Computed properties of YGaAl2N4 (P3m1)

This crystal was derived from InGaAl2N4 (P3m1; itself made from GaN by substitution) by replacing In by Y.

Method
PBE: plane-wave DFT (VASP), gave the structure
HSE06@PBE: hybrid DFT (GPAW), at the PBE geometry
PET-OMat-S: machine-learned potential, relaxed for itself

Computing times, on virtual CPUs of a shared server
Method | k-points | One run
PBE (VASP) | 13×13×3 | not given
HSE06@PBE (GPAW) | 7×7×2 | 2.6 min on 4 CPUs
PET-OMat-S | n/a | under 1 s on 1 CPU
One run is the wall time to compute the 8-atom cell from scratch, at fixed geometry with those k-points, plus any analysis of its bands, orbitals and charges, which differs between methods.

The HSE06@PBE k-mesh misses a band edge, which was reached by a step of 0.14 eV along the PBE bands.

Properties
Band gap (eV): PBE gives 1.84, HSE06@PBE gives 2.93
Formation energy (eV/atom): PBE gives −1.036, PET-OMat-S gives −1.088
Volume per atom (Å³): PBE gives 12.68, PET-OMat-S gives 12.69
Bulk modulus (GPa): PET-OMat-S gives 150
Harmonic-mean electron mass (m_e): PBE gives 0.224
Harmonic-mean hole mass (m_e): PBE gives 0.89

In PBE the gap is indirect; the valence edge is mainly N p; the conduction edge is mainly N s and Ga s.

Stability
At 0 K, PET-OMat-S finds no imaginary vibration in a supercell of 32 atoms.

Structure
The crystal is trigonal (P3m1). Its primitive cell in POSCAR format:
YGaAl2N4
1.0
3.3011 0 0
-1.6505 2.8588 0
0 0 10.7502
N Al Ga Y
4 2 1 1
Direct
0 0 0.4615
0.6667 0.3333 0.1552
0 0 0.9308
0.6667 0.3333 0.7051
0 0 0.7533
0.6667 0.3333 0.9798
0.6667 0.3333 0.5201
0 0 0.2442

Y has 4 N at 2.13 to 2.34 Å; Al has 4 N at 1.89 to 1.98 Å; Ga has 4 N at 1.99 to 2.01 Å.